Relaxed structures: CoTi2Si2

One point defect at a time was put into CoTi2Si2: Si vacancy; Co-on-Si antisite; Ti vacancy. The perfect cell has 30 atoms. Its lattice was held, and the atoms relaxed.

CoTi2Si2 (P4/mbm), relaxed in r2SCAN+rVV10:
{"group": "P4/mbm", "cell": {"a": 5.886, "c": 3.9}, "sites": [["Co", "2b", 0, 0, 0.5], ["Si", "4h", 0.1427, 0.3573, 0.5], ["Ti", "4g", 0.1647, 0.6647, 0]]}

A neutral Si vacancy in CoTi2Si2 (P4/mbm), 30-atom cell, relaxed in r2SCAN:
29
Lattice="5.8969 0 3.9086 0 5.8969 3.9086 -5.8969 -5.8969 3.9086" pbc="T T T"
Co -0.001 0.016 1.975
Si 0.831 2.123 1.983
Ti 1.102 4.05 3.679
Ti 0.975 -1.973 3.897
Ti -1.994 -1.048 3.897
Ti 3.915 -0.979 3.896
Ti 1.97 0.967 3.896
Ti -3.907 -4.858 3.952
Ti -1.01 1.938 3.975
Co -0.024 0.023 5.829
Si 0.857 2.145 5.818
Co -2.925 2.925 5.829
Si -0.803 3.805 5.818
Si 2.098 5.046 5.825
Si -2.089 -5.038 5.874
Si 0.845 -3.793 5.882
Co -2.939 -2.976 5.854
Si -0.845 -2.104 5.882
Si 2.069 -0.879 5.889
Si -2.257 0.692 5.858
Si 3.775 0.826 5.88
Co 2.965 2.947 5.884
Si 5.071 3.78 5.892
Ti -0.992 1.956 7.748
Ti -0.97 -3.918 7.831
Ti 1.901 0.954 7.806
Ti -1.91 -0.959 7.861
Ti 1.061 -1.888 8.035
Co -0.027 0.01 9.762

A neutral Si vacancy in CoTi2Si2 (P4/mbm), 30-atom cell, relaxed in PBEsol:
29
Lattice="5.8813 0 3.8826 0 5.8813 3.8826 -5.8813 -5.8813 3.8826" pbc="T T T"
Co -0.001 0.017 1.955
Si 0.827 2.113 1.978
Ti 1.104 4.044 3.654
Ti -3.893 -4.839 3.933
Ti 0.97 -1.971 3.867
Ti -1.995 -1.051 3.869
Ti 3.901 -0.971 3.872
Ti 1.97 0.96 3.872
Ti -1.014 1.926 3.958
Si -2.074 -5.015 5.836
Si 0.846 -3.779 5.843
Co -2.936 -2.949 5.809
Si -0.839 -2.095 5.843
Si 2.056 -0.884 5.849
Co -0.029 0.027 5.788
Si -2.269 0.671 5.821
Si 3.764 0.823 5.843
Si 0.858 2.14 5.775
Co -2.914 2.911 5.788
Co 2.958 2.94 5.838
Si -0.801 3.799 5.775
Si 2.093 5.034 5.787
Si 5.054 3.768 5.861
Ti -0.989 1.952 7.683
Ti -0.963 -3.904 7.785
Ti -1.898 -0.953 7.816
Ti 1.889 0.946 7.751
Ti 1.056 -1.884 7.987
Co -0.008 0.004 9.692

A neutral Si vacancy in CoTi2Si2 (P4/mbm), 30-atom cell, relaxed in r2SCAN+rVV10:
29
Lattice="5.8865 0 3.8996 0 5.8865 3.8996 -5.8865 -5.8865 3.8996" pbc="T T T"
Co -0.001 0.016 1.971
Si 0.829 2.118 1.98
Ti 1.105 4.048 3.667
Ti -3.901 -4.848 3.944
Ti 0.974 -1.97 3.886
Ti -1.992 -1.049 3.887
Ti 3.908 -0.977 3.887
Ti 1.967 0.965 3.887
Ti -1.011 1.933 3.967
Co -2.934 -2.966 5.841
Co -0.025 0.024 5.816
Si -2.259 0.684 5.844
Si 0.856 2.143 5.802
Co -2.919 2.918 5.816
Si -0.8 3.799 5.802
Si 2.095 5.038 5.812
Si -2.084 -5.027 5.861
Si 0.844 -3.785 5.869
Si -0.842 -2.1 5.869
Si 2.064 -0.879 5.875
Si 3.767 0.824 5.867
Co 2.959 2.942 5.87
Si 5.061 3.772 5.88
Ti -0.992 1.952 7.726
Ti -0.968 -3.911 7.815
Ti -1.905 -0.958 7.843
Ti 1.894 0.952 7.787
Ti 1.061 -1.882 8.02
Co -0.022 0.009 9.741

A neutral Co-on-Si antisite in CoTi2Si2 (P4/mbm), 30-atom cell, relaxed in r2SCAN:
30
Lattice="5.8969 0 3.9086 0 5.8969 3.9086 -5.8969 -5.8969 3.9086" pbc="T T T"
Co -2.925 -2.939 1.958
Co 0.004 0.022 1.954
Ti 1.016 3.964 3.836
Ti 0.976 -1.972 3.914
Ti -2.001 -1.03 3.932
Ti 3.929 -0.976 3.899
Ti 1.972 0.981 3.899
Ti -0.995 1.954 3.949
Si -2.126 -5.074 5.847
Si -5.033 -3.753 5.865
Si 0.86 -3.767 5.867
Co -2.882 -2.989 5.87
Si -0.819 -2.089 5.867
Co -3.779 -0.831 5.853
Si 2.107 -0.842 5.859
Co 0.01 0.023 5.867
Si -2.195 0.754 5.862
Si 3.787 0.839 5.878
Si 0.861 2.131 5.856
Co 2.971 2.953 5.863
Si -0.818 3.809 5.856
Si 2.098 5.046 5.866
Ti -0.982 -3.93 7.811
Ti -1.994 -1.02 7.805
Ti 1.919 0.947 7.841
Ti -3.969 0.954 7.805
Ti -1.001 1.948 7.778
Ti 1.011 -1.937 7.878
Si -0.805 -2.085 9.774
Co -0.041 0.066 9.778

A neutral Co-on-Si antisite in CoTi2Si2 (P4/mbm), 30-atom cell, relaxed in PBEsol:
30
Lattice="5.8813 0 3.8826 0 5.8813 3.8826 -5.8813 -5.8813 3.8826" pbc="T T T"
Co 0.004 0.021 1.941
Ti 1.014 3.955 3.806
Ti 0.971 -1.97 3.889
Ti -1.996 -1.022 3.905
Ti 3.914 -0.973 3.875
Ti 1.968 0.973 3.875
Ti -0.989 1.951 3.92
Si -2.118 -5.058 5.809
Si -5.022 -3.751 5.826
Si 0.859 -3.756 5.828
Co -2.881 -2.974 5.827
Si -0.815 -2.082 5.828
Co -3.771 -0.83 5.82
Si 2.097 -0.843 5.821
Co 0.008 0.024 5.828
Si -2.183 0.757 5.824
Si 3.777 0.837 5.838
Si 0.859 2.124 5.817
Co -2.916 2.949 5.828
Co 2.962 2.944 5.824
Si -0.817 3.8 5.817
Si 2.089 5.03 5.826
Ti -0.994 1.946 7.728
Ti -0.977 -3.918 7.76
Ti 1.008 -1.932 7.831
Ti -1.991 -1.015 7.751
Ti -3.956 0.95 7.751
Ti 1.919 0.944 7.787
Si -0.811 -2.082 9.709
Co -0.033 0.06 9.71

A neutral Co-on-Si antisite in CoTi2Si2 (P4/mbm), 30-atom cell, relaxed in r2SCAN+rVV10:
30
Lattice="5.8865 0 3.8996 0 5.8865 3.8996 -5.8865 -5.8865 3.8996" pbc="T T T"
Co 0.004 0.022 1.95
Co -2.92 -2.934 1.953
Ti 1.014 3.957 3.828
Ti 0.975 -1.968 3.905
Ti -1.998 -1.029 3.923
Ti 3.923 -0.975 3.89
Ti 1.968 0.98 3.89
Ti -0.993 1.95 3.94
Si -2.122 -5.065 5.833
Co -3.773 -0.83 5.84
Si 2.103 -0.84 5.845
Si -2.191 0.752 5.848
Si 0.859 2.127 5.843
Co 2.965 2.948 5.849
Si -0.816 3.802 5.843
Si 0.858 -3.76 5.853
Si -5.024 -3.747 5.852
Co -2.878 -2.983 5.857
Si -0.817 -2.085 5.853
Co 0.009 0.023 5.853
Si 3.78 0.837 5.865
Si 2.094 5.038 5.852
Ti -0.98 -3.923 7.793
Ti -1.99 -1.019 7.787
Ti 1.914 0.945 7.822
Ti -3.962 0.953 7.787
Ti -0.999 1.944 7.76
Ti 1.009 -1.934 7.86
Si -0.803 -2.081 9.751
Co -0.04 0.065 9.757

A neutral Ti vacancy in CoTi2Si2 (P4/mbm), 30-atom cell, relaxed in r2SCAN:
29
Lattice="5.8969 0 3.9086 0 5.8969 3.9086 -5.8969 -5.8969 3.9086" pbc="T T T"
Co -0.012 0.019 1.979
Ti -0.99 1.959 3.841
Ti 0.992 -1.957 3.908
Ti -1.95 -0.993 3.926
Ti 1.918 0.949 3.9
Ti 0.997 3.945 3.899
Si -3.884 -0.936 5.71
Si -5.007 -3.724 5.808
Co -0.017 0.042 5.755
Si 3.733 0.784 5.834
Si -2.11 -5.058 5.898
Si 0.873 -3.718 5.927
Si -0.77 -2.075 5.927
Si -2.118 0.831 5.852
Si 0.846 2.125 5.85
Co 2.968 2.936 5.887
Si -0.824 3.795 5.85
Si 2.103 5.052 5.853
Co -2.886 -2.945 5.958
Si 1.99 -0.959 6.04
Ti -0.966 -3.915 7.843
Ti -1.989 -0.97 7.803
Ti -3.919 0.96 7.803
Ti 1.955 0.999 7.835
Ti 3.898 4.867 7.809
Ti -0.97 1.979 7.855
Si -0.776 -2.058 9.716
Co 2.991 2.932 9.664
Co 0.003 0.062 9.867

A neutral Ti vacancy in CoTi2Si2 (P4/mbm), 30-atom cell, relaxed in PBEsol:
29
Lattice="5.8813 0 3.8826 0 5.8813 3.8826 -5.8813 -5.8813 3.8826" pbc="T T T"
Co -0.012 0.024 1.964
Ti -0.983 1.958 3.813
Ti 0.989 -1.952 3.885
Ti -1.939 -0.986 3.902
Ti 1.916 0.944 3.875
Ti 0.993 3.934 3.871
Si -3.882 -0.941 5.659
Co -0.016 0.044 5.716
Si -4.99 -3.717 5.768
Si -2.112 0.828 5.813
Si 3.721 0.78 5.798
Si 0.848 2.12 5.811
Co 2.965 2.929 5.847
Si -0.821 3.789 5.811
Si 2.094 5.035 5.815
Si -2.104 -5.045 5.854
Si 0.873 -3.71 5.888
Co -2.876 -2.937 5.921
Si -0.769 -2.067 5.888
Si 1.977 -0.964 6.015
Ti -1.993 -0.967 7.749
Ti -3.907 0.948 7.749
Ti -0.968 -3.908 7.791
Ti 1.955 1.002 7.784
Ti -0.964 1.977 7.802
Ti 3.885 4.857 7.757
Co 2.985 2.925 9.598
Si -0.776 -2.049 9.651
Co 0.004 0.065 9.804

A neutral Ti vacancy in CoTi2Si2 (P4/mbm), 30-atom cell, relaxed in r2SCAN+rVV10:
29
Lattice="5.8865 0 3.8996 0 5.8865 3.8996 -5.8865 -5.8865 3.8996" pbc="T T T"
Co -0.012 0.021 1.974
Ti -0.988 1.956 3.831
Ti 0.991 -1.952 3.9
Ti -1.944 -0.992 3.918
Ti 1.914 0.947 3.891
Ti 0.996 3.939 3.889
Si -3.881 -0.938 5.69
Co -0.017 0.044 5.743
Si -4.996 -3.716 5.792
Si -2.115 0.828 5.838
Si 3.724 0.781 5.821
Si 0.846 2.122 5.837
Si -0.821 3.789 5.837
Si 2.099 5.042 5.839
Si -2.106 -5.05 5.884
Si 0.872 -3.71 5.915
Co -2.88 -2.94 5.942
Si -0.767 -2.071 5.915
Co 2.964 2.931 5.874
Si 1.983 -0.961 6.034
Ti -0.966 -3.909 7.825
Ti -1.987 -0.969 7.784
Ti -3.912 0.957 7.784
Ti 1.951 0.999 7.817
Ti -0.968 1.975 7.837
Ti 3.89 4.857 7.791
Co 2.987 2.927 9.643
Si -0.773 -2.053 9.692
Co 0.003 0.064 9.842
